Relaxed structures: MgHfPd2

Biaxial strain was applied to MgHfPd2 in the (111) plane. Positive strain is tensile. The atoms and the rest of the lattice relaxed, so that the only stress is the imposed one.

MgHfPd2 (Fm-3m), relaxed in AM05 (VASP):
{"group": "Fm-3m", "cell": {"a": 6.432}, "sites": [["Hf", "4b", 0, 0, 0.5], ["Mg", "4a", 0, 0, 0], ["Pd", "8c", 0.25, 0.25, 0.25]]}

MgHfPd2 (Fm-3m), relaxed in HSE12+SOC (our DFT code):
{"group": "Fm-3m", "cell": {"a": 6.484}, "sites": [["Hf", "4b", 0, 0, 0.5], ["Mg", "4a", 0, 0, 0], ["Pd", "8c", 0.25, 0.25, 0.25]]}

MgHfPd2 (Fm-3m), +1% biaxial strain in the (111) plane, relaxed in r2SCAN (our DFT code):
{"group": "R-3m", "cell": {"a": 4.626, "c": 11.113}, "sites": [["Hf", "3b", 0, 0, 0.5], ["Mg", "3a", 0, 0, 0], ["Pd", "6c", 0, 0, 0.2495]]}

MgHfPd2 (Fm-3m), +1% biaxial strain in the (111) plane, relaxed in r2SCAN-L (VASP):
{"group": "R-3m", "cell": {"a": 4.636, "c": 11.14}, "sites": [["Hf", "3b", 0, 0, 0.5], ["Mg", "3a", 0, 0, 0], ["Pd", "6c", 0, 0, 0.2494]]}

MgHfPd2 (Fm-3m), +1% biaxial strain in the (111) plane, relaxed in LAK (VASP):
{"group": "R-3m", "cell": {"a": 4.688, "c": 11.267}, "sites": [["Hf", "3b", 0, 0, 0.5], ["Mg", "3a", 0, 0, 0], ["Pd", "6c", 0, 0, 0.2495]]}

MgHfPd2 (Fm-3m), +1% biaxial strain in the (111) plane, relaxed in HSE06 (our DFT code):
{"group": "R-3m", "cell": {"a": 4.635, "c": 11.132}, "sites": [["Hf", "3b", 0, 0, 0.5], ["Mg", "3a", 0, 0, 0], ["Pd", "6c", 0, 0, 0.2492]]}

MgHfPd2 (Fm-3m), +2% biaxial strain in the (111) plane, relaxed in r2SCAN (our DFT code):
{"group": "R-3m", "cell": {"a": 4.671, "c": 11.017}, "sites": [["Hf", "3b", 0, 0, 0.5], ["Mg", "3a", 0, 0, 0], ["Pd", "6c", 0, 0, 0.249]]}

MgHfPd2 (Fm-3m), +2% biaxial strain in the (111) plane, relaxed in PBEsol (our DFT code):
{"group": "R-3m", "cell": {"a": 4.646, "c": 10.967}, "sites": [["Hf", "3b", 0, 0, 0.5], ["Mg", "3a", 0, 0, 0], ["Pd", "6c", 0, 0, 0.2489]]}

MgHfPd2 (Fm-3m), +2% biaxial strain in the (111) plane, relaxed in r2SCAN-L (VASP):
{"group": "R-3m", "cell": {"a": 4.682, "c": 11.044}, "sites": [["Hf", "3b", 0, 0, 0.5], ["Mg", "3a", 0, 0, 0], ["Pd", "6c", 0, 0, 0.2488]]}

MgHfPd2 (Fm-3m), +2% biaxial strain in the (111) plane, relaxed in LAK (VASP):
{"group": "R-3m", "cell": {"a": 4.735, "c": 11.169}, "sites": [["Hf", "3b", 0, 0, 0.5], ["Mg", "3a", 0, 0, 0], ["Pd", "6c", 0, 0, 0.249]]}

MgHfPd2 (Fm-3m), +2% biaxial strain in the (111) plane, relaxed in HSE06 (our DFT code):
{"group": "R-3m", "cell": {"a": 4.681, "c": 11.027}, "sites": [["Hf", "3b", 0, 0, 0.5], ["Mg", "3a", 0, 0, 0], ["Pd", "6c", 0, 0, 0.2483]]}

MgHfPd2 (Fm-3m), +3% biaxial strain in the (111) plane, relaxed in r2SCAN (our DFT code):
{"group": "R-3m", "cell": {"a": 4.717, "c": 10.93}, "sites": [["Hf", "3b", 0, 0, 0.5], ["Mg", "3a", 0, 0, 0], ["Pd", "6c", 0, 0, 0.2485]]}

MgHfPd2 (Fm-3m), +3% biaxial strain in the (111) plane, relaxed in PBEsol (our DFT code):
{"group": "R-3m", "cell": {"a": 4.691, "c": 10.884}, "sites": [["Hf", "3b", 0, 0, 0.5], ["Mg", "3a", 0, 0, 0], ["Pd", "6c", 0, 0, 0.2484]]}

MgHfPd2 (Fm-3m), +3% biaxial strain in the (111) plane, relaxed in AM05 (VASP):
{"group": "R-3m", "cell": {"a": 4.684, "c": 10.87}, "sites": [["Hf", "3b", 0, 0, 0.5], ["Mg", "3a", 0, 0, 0], ["Pd", "6c", 0, 0, 0.2488]]}

MgHfPd2 (Fm-3m), +3% biaxial strain in the (111) plane, relaxed in r2SCAN-L (VASP):
{"group": "R-3m", "cell": {"a": 4.728, "c": 10.958}, "sites": [["Hf", "3b", 0, 0, 0.5], ["Mg", "3a", 0, 0, 0], ["Pd", "6c", 0, 0, 0.2483]]}

MgHfPd2 (Fm-3m), +3% biaxial strain in the (111) plane, relaxed in LAK (VASP):
{"group": "R-3m", "cell": {"a": 4.781, "c": 11.081}, "sites": [["Hf", "3b", 0, 0, 0.5], ["Mg", "3a", 0, 0, 0], ["Pd", "6c", 0, 0, 0.2487]]}

MgHfPd2 (Fm-3m), +3% biaxial strain in the (111) plane, relaxed in HSE06 (our DFT code):
{"group": "R-3m", "cell": {"a": 4.727, "c": 10.94}, "sites": [["Hf", "3b", 0, 0, 0.5], ["Mg", "3a", 0, 0, 0], ["Pd", "6c", 0, 0, 0.2478]]}

MgHfPd2 (Fm-3m), +3% biaxial strain in the (111) plane, relaxed in HSE12+SOC (our DFT code):
{"group": "R-3m", "cell": {"a": 4.722, "c": 10.926}, "sites": [["Hf", "3b", 0, 0, 0.5], ["Mg", "3a", 0, 0, 0], ["Pd", "6c", 0, 0, 0.2478]]}

MgHfPd2 (Fm-3m), +3% biaxial strain in the (111) plane, relaxed in LDA (SIESTA):
{"group": "R-3m", "cell": {"a": 4.639, "c": 10.759}, "sites": [["Hf", "3b", 0, 0, 0.5], ["Mg", "3a", 0, 0, 0], ["Pd", "6c", 0, 0, 0.2483]]}

MgHfPd2 (Fm-3m), +3% biaxial strain in the (111) plane, other dimensions held, relaxed in r2SCAN (our DFT code):
{"group": "R-3m", "cell": {"a": 4.717, "c": 11.218}, "sites": [["Hf", "3b", 0, 0, 0.5], ["Mg", "3a", 0, 0, 0], ["Pd", "6c", 0, 0, 0.2494]]}

MgHfPd2 (Fm-3m), +3% biaxial strain in the (111) plane, other dimensions held, relaxed in PBEsol (our DFT code):
{"group": "R-3m", "cell": {"a": 4.691, "c": 11.157}, "sites": [["Hf", "3b", 0, 0, 0.5], ["Mg", "3a", 0, 0, 0], ["Pd", "6c", 0, 0, 0.2493]]}

MgHfPd2 (Fm-3m), +3% biaxial strain in the (111) plane, other dimensions held, relaxed in r2SCAN-L (VASP):
{"group": "R-3m", "cell": {"a": 4.728, "c": 11.244}, "sites": [["Hf", "3b", 0, 0, 0.5], ["Mg", "3a", 0, 0, 0], ["Pd", "6c", 0, 0, 0.2492]]}

MgHfPd2 (Fm-3m), +3% biaxial strain in the (111) plane, other dimensions held, relaxed in LAK (VASP):
{"group": "R-3m", "cell": {"a": 4.781, "c": 11.37}, "sites": [["Hf", "3b", 0, 0, 0.5], ["Mg", "3a", 0, 0, 0], ["Pd", "6c", 0, 0, 0.2496]]}

MgHfPd2 (Fm-3m), +3% biaxial strain in the (111) plane, other dimensions held, relaxed in HSE06 (our DFT code):
{"group": "R-3m", "cell": {"a": 4.727, "c": 11.242}, "sites": [["Hf", "3b", 0, 0, 0.5], ["Mg", "3a", 0, 0, 0], ["Pd", "6c", 0, 0, 0.2489]]}
